Relaxed structures: SiC

In strained SiC, one C atom in 16 (next to 4 C) was replaced by H, N or Ga. All runs used one cell of 32 atoms, in which the atoms and the lattice normal to the strained plane relaxed.

SiC (Pmm2), under +2.4% of biaxial strain in the (010) plane, relaxed in PBE (VASP):
{"group": "Pmm2", "cell": {"a": 2.97, "b": 6.683, "c": 4.484}, "sites": [["C", "1a", 0, 0, 0.4594], ["C", "1c", 0.5, 0, 0.2553], ["C", "2h", 0.5, 0.1866, 0.0316], ["Si", "1b", 0, 0.5, 0.5462], ["Si", "1d", 0.5, 0.5, 0.1287], ["Si", "2g", 0, 0.1969, 0.7736]]}

H substituting for C (next to 4 C) in SiC (Pmm2), under +2.4% of biaxial strain in the (010) plane, 1 in 16, relaxed in PBE (VASP):
{"group": "Fmm2", "cell": {"a": 11.879, "b": 13.308, "c": 8.969}, "sites": [["C", "4a", 0, 0, 0.9953], ["C", "8c", 0, 0.0948, 0.1133], ["C", "8c", 0, 0.1114, 0.6205], ["C", "8d", 0.1164, 0, 0.8952], ["C", "8d", 0.165, 0, 0.3718], ["C", "8d", 0.2402, 0, 0.988], ["C", "16e", 0.2495, 0.0945, 0.1025], ["H", "4a", 0, 0, 0.569], ["Si", "8b", 0.25, 0.25, 0.0718], ["Si", "8c", 0, 0.2489, 0.0438], ["Si", "16e", 0.1267, 0.0998, 0.7365], ["Si", "16e", 0.1289, 0.0995, 0.238], ["Si", "16e", 0.1403, 0.2493, 0.8548]]}

N substituting for C (next to 4 C) in SiC (Pmm2), under +2.4% of biaxial strain in the (010) plane, 1 in 16, relaxed in PBE (VASP):
{"group": "Fmm2", "cell": {"a": 11.879, "b": 13.43, "c": 8.969}, "sites": [["C", "4a", 0, 0, 0.9981], ["C", "8c", 0, 0.0898, 0.1129], ["C", "8c", 0, 0.0899, 0.6121], ["C", "8d", 0.1231, 0, 0.8966], ["C", "8d", 0.1486, 0, 0.3863], ["C", "8d", 0.2445, 0, 0.9942], ["C", "16e", 0.25, 0.0953, 0.1063], ["N", "4a", 0, 0, 0.512], ["Si", "8b", 0.25, 0.25, 0.0515], ["Si", "8c", 0, 0.2494, 0.5731], ["Si", "16e", 0.1147, 0.2495, 0.8516], ["Si", "16e", 0.1263, 0.0983, 0.7385], ["Si", "16e", 0.1269, 0.0999, 0.2377]]}

Ga substituting for C (next to 4 C) in SiC (Pmm2), under +2.4% of biaxial strain in the (010) plane, 1 in 16, relaxed in PBE (VASP):
{"group": "Fmm2", "cell": {"a": 11.879, "b": 13.375, "c": 8.969}, "sites": [["C", "4a", 0, 0, 0.9964], ["C", "8c", 0, 0.0959, 0.113], ["C", "8c", 0, 0.1271, 0.6313], ["C", "8d", 0.1186, 0, 0.8953], ["C", "8d", 0.148, 0, 0.3823], ["C", "8d", 0.2436, 0, 0.9902], ["C", "16e", 0.2491, 0.0932, 0.6038], ["Ga", "4a", 0, 0, 0.4931], ["Si", "8b", 0.25, 0.25, 0.075], ["Si", "8c", 0, 0.2413, 0.0406], ["Si", "16e", 0.1281, 0.1021, 0.7411], ["Si", "16e", 0.1304, 0.0988, 0.2361], ["Si", "16e", 0.1431, 0.2486, 0.3579]]}
